Relaxed structures: GeSb4Te7

In GeSb4Te7, one Sb atom in 16 (site 2 of 2) was replaced by Na, Zr or Nb. All runs used one cell of 48 atoms, in which the atoms and the lattice relaxed.

Na substituting for Sb (site 2 of 2) in GeSb4Te7 (P-3m1), 1 in 16, relaxed in r2SCAN+rVV10:
{"group": "P3m1", "cell": {"a": 8.497, "c": 23.867}, "sites": [["Ge", "1b", "1/3", "2/3", 0.9984], ["Ge", "3d", 0.3342, 0.1671, 0.0012], ["Na", "1a", 0, 0, 0.4213], ["Sb", "1a", 0, 0, 0.1541], ["Sb", "1c", "2/3", "1/3", 0.5803], ["Sb", "1c", "2/3", "1/3", 0.844], ["Sb", "3d", 0.0026, 0.5013, 0.1566], ["Sb", "3d", 0.0084, 0.5042, 0.4121], ["Sb", "3d", 0.1658, 0.3315, 0.5822], ["Sb", "3d", 0.1667, 0.3334, 0.8453], ["Te", "1a", 0, 0, 0.6548], ["Te", "1a", 0, 0, 0.9299], ["Te", "1b", "1/3", "2/3", 0.2279], ["Te", "1b", "1/3", "2/3", 0.4988], ["Te", "1b", "1/3", "2/3", 0.7732], ["Te", "1c", "2/3", "1/3", 0.0705], ["Te", "1c", "2/3", "1/3", 0.3426], ["Te", "3d", 0.1666, 0.3332, 0.0706], ["Te", "3d", 0.1675, 0.3351, 0.3452], ["Te", "3d", 0.3315, 0.1658, 0.2274], ["Te", "3d", 0.3326, 0.1663, 0.5024], ["Te", "3d", 0.3328, 0.1664, 0.7735], ["Te", "3d", 0.5, 0, 0.93], ["Te", "3d", 0.5009, 0.0018, 0.6549]]}

Na substituting for Sb (site 2 of 2) in GeSb4Te7 (P-3m1), 1 in 16, relaxed in rVV10:
{"group": "P3m1", "cell": {"a": 8.709, "c": 23.909}, "sites": [["Ge", "1b", "1/3", "2/3", 0.9976], ["Ge", "3d", 0.3343, 0.1672, 0.0015], ["Na", "1a", 0, 0, 0.4206], ["Sb", "1a", 0, 0, 0.1566], ["Sb", "1c", "2/3", "1/3", 0.5808], ["Sb", "1c", "2/3", "1/3", 0.8403], ["Sb", "3d", 0.0032, 0.5016, 0.1602], ["Sb", "3d", 0.0073, 0.5037, 0.411], ["Sb", "3d", 0.166, 0.3319, 0.5836], ["Sb", "3d", 0.1668, 0.3335, 0.8421], ["Te", "1a", 0, 0, 0.657], ["Te", "1a", 0, 0, 0.928], ["Te", "1b", "1/3", "2/3", 0.2326], ["Te", "1b", "1/3", "2/3", 0.499], ["Te", "1b", "1/3", "2/3", 0.769], ["Te", "1c", "2/3", "1/3", 0.0722], ["Te", "1c", "2/3", "1/3", 0.3408], ["Te", "3d", 0.0001, 0.5001, 0.9283], ["Te", "3d", 0.1663, 0.3326, 0.3435], ["Te", "3d", 0.1664, 0.3329, 0.0722], ["Te", "3d", 0.3312, 0.1656, 0.2312], ["Te", "3d", 0.3328, 0.1664, 0.5019], ["Te", "3d", 0.3328, 0.1664, 0.7694], ["Te", "3d", 0.5007, 0.0014, 0.6569]]}

Zr substituting for Sb (site 2 of 2) in GeSb4Te7 (P-3m1), 1 in 16, relaxed in r2SCAN+rVV10:
{"group": "P3m1", "cell": {"a": 8.547, "c": 24.048}, "sites": [["Ge", "1b", "1/3", "2/3", 0.9993], ["Ge", "3d", 0.3344, 0.1672, 0.0003], ["Sb", "1a", 0, 0, 0.1517], ["Sb", "1c", "2/3", "1/3", 0.5898], ["Sb", "1c", "2/3", "1/3", 0.8471], ["Sb", "3d", 0.001, 0.5005, 0.1525], ["Sb", "3d", 0.0011, 0.5006, 0.4156], ["Sb", "3d", 0.1661, 0.3322, 0.5811], ["Sb", "3d", 0.1663, 0.3326, 0.848], ["Te", "1a", 0, 0, 0.652], ["Te", "1a", 0, 0, 0.9304], ["Te", "1b", "1/3", "2/3", 0.2222], ["Te", "1b", "1/3", "2/3", 0.4992], ["Te", "1b", "1/3", "2/3", 0.7776], ["Te", "1c", "2/3", "1/3", 0.0689], ["Te", "1c", "2/3", "1/3", 0.3455], ["Te", "3d", 0, 0.5, 0.9302], ["Te", "3d", 0.1582, 0.3164, 0.3512], ["Te", "3d", 0.1667, 0.3335, 0.069], ["Te", "3d", 0.3194, 0.1597, 0.4969], ["Te", "3d", 0.3325, 0.1663, 0.2225], ["Te", "3d", 0.3328, 0.1664, 0.777], ["Te", "3d", 0.5008, 0.0015, 0.6533], ["Zr", "1a", 0, 0, 0.4236]]}

Zr substituting for Sb (site 2 of 2) in GeSb4Te7 (P-3m1), 1 in 16, relaxed in rVV10:
{"group": "P3m1", "cell": {"a": 8.754, "c": 23.954}, "sites": [["Ge", "1b", "1/3", "2/3", 0.9982], ["Ge", "3d", 0.3348, 0.1674, 0.0007], ["Sb", "1a", 0, 0, 0.1555], ["Sb", "1c", "2/3", "1/3", 0.5912], ["Sb", "1c", "2/3", "1/3", 0.8416], ["Sb", "3d", 0.0011, 0.5006, 0.414], ["Sb", "3d", 0.0016, 0.5008, 0.1571], ["Sb", "3d", 0.1663, 0.3325, 0.8439], ["Sb", "3d", 0.1664, 0.3328, 0.5834], ["Te", "1a", 0, 0, 0.6556], ["Te", "1a", 0, 0, 0.9277], ["Te", "1b", "1/3", "2/3", 0.2277], ["Te", "1b", "1/3", "2/3", 0.4995], ["Te", "1b", "1/3", "2/3", 0.7721], ["Te", "1c", "2/3", "1/3", 0.0707], ["Te", "1c", "2/3", "1/3", 0.3428], ["Te", "3d", 0.0001, 0.5, 0.9275], ["Te", "3d", 0.1566, 0.3132, 0.3491], ["Te", "3d", 0.1667, 0.3334, 0.071], ["Te", "3d", 0.3181, 0.1591, 0.4965], ["Te", "3d", 0.3322, 0.1661, 0.771], ["Te", "3d", 0.3323, 0.1662, 0.2278], ["Te", "3d", 0.5007, 0.0014, 0.6563], ["Zr", "1a", 0, 0, 0.4231]]}

Nb substituting for Sb (site 2 of 2) in GeSb4Te7 (P-3m1), 1 in 16, spin-polarized, relaxed in r2SCAN+rVV10:
{"group": "P3m1", "cell": {"a": 8.529, "c": 23.992}, "sites": [["Ge", "1b", "1/3", "2/3", 0.9996], ["Ge", "3d", 0.3338, 0.1669, 0.001], ["Nb", "1a", 0, 0, 0.4218], ["Sb", "1a", 0, 0, 0.1532], ["Sb", "1c", "2/3", "1/3", 0.5857], ["Sb", "1c", "2/3", "1/3", 0.8464], ["Sb", "3d", 0.0009, 0.5004, 0.1546], ["Sb", "3d", 0.1653, 0.3306, 0.5786], ["Sb", "3d", 0.1665, 0.3329, 0.8474], ["Sb", "3d", 0.5003, 0.0007, 0.4158], ["Te", "1a", 0, 0, 0.6517], ["Te", "1a", 0, 0, 0.9306], ["Te", "1b", "1/3", "2/3", 0.2246], ["Te", "1b", "1/3", "2/3", 0.4988], ["Te", "1b", "1/3", "2/3", 0.7768], ["Te", "1c", "2/3", "1/3", 0.07], ["Te", "1c", "2/3", "1/3", 0.3449], ["Te", "3d", 0, 0.5, 0.9305], ["Te", "3d", 0.1569, 0.3138, 0.3533], ["Te", "3d", 0.1669, 0.3337, 0.0702], ["Te", "3d", 0.3157, 0.1579, 0.4952], ["Te", "3d", 0.3317, 0.1659, 0.2247], ["Te", "3d", 0.3331, 0.1665, 0.7761], ["Te", "3d", 0.5001, 0.0002, 0.6512]]}

Nb substituting for Sb (site 2 of 2) in GeSb4Te7 (P-3m1), 1 in 16, spin-polarized, relaxed in rVV10:
{"group": "P3m1", "cell": {"a": 8.74, "c": 23.876}, "sites": [["Ge", "1b", "1/3", "2/3", 0.0018], ["Ge", "3d", 0.3355, 0.1678, 0.0002], ["Nb", "1a", 0, 0, 0.4211], ["Sb", "1a", 0, 0, 0.1586], ["Sb", "1c", "2/3", "1/3", 0.5879], ["Sb", "1c", "2/3", "1/3", 0.8429], ["Sb", "3d", 0.002, 0.501, 0.1582], ["Sb", "3d", 0.1654, 0.3308, 0.5808], ["Sb", "3d", 0.1662, 0.3323, 0.8427], ["Sb", "3d", 0.5002, 0.0003, 0.4144], ["Te", "1a", 0, 0, 0.6551], ["Te", "1a", 0, 0, 0.9279], ["Te", "1b", "1/3", "2/3", 0.2297], ["Te", "1b", "1/3", "2/3", 0.4993], ["Te", "1b", "1/3", "2/3", 0.7709], ["Te", "1c", "2/3", "1/3", 0.0716], ["Te", "1c", "2/3", "1/3", 0.3426], ["Te", "3d", 0.1547, 0.3095, 0.3513], ["Te", "3d", 0.167, 0.3341, 0.0719], ["Te", "3d", 0.3135, 0.1567, 0.4946], ["Te", "3d", 0.3322, 0.1661, 0.2298], ["Te", "3d", 0.3333, 0.1667, 0.7703], ["Te", "3d", 0.5002, 0.0003, 0.9278], ["Te", "3d", 0.5003, 0.0006, 0.6547]]}
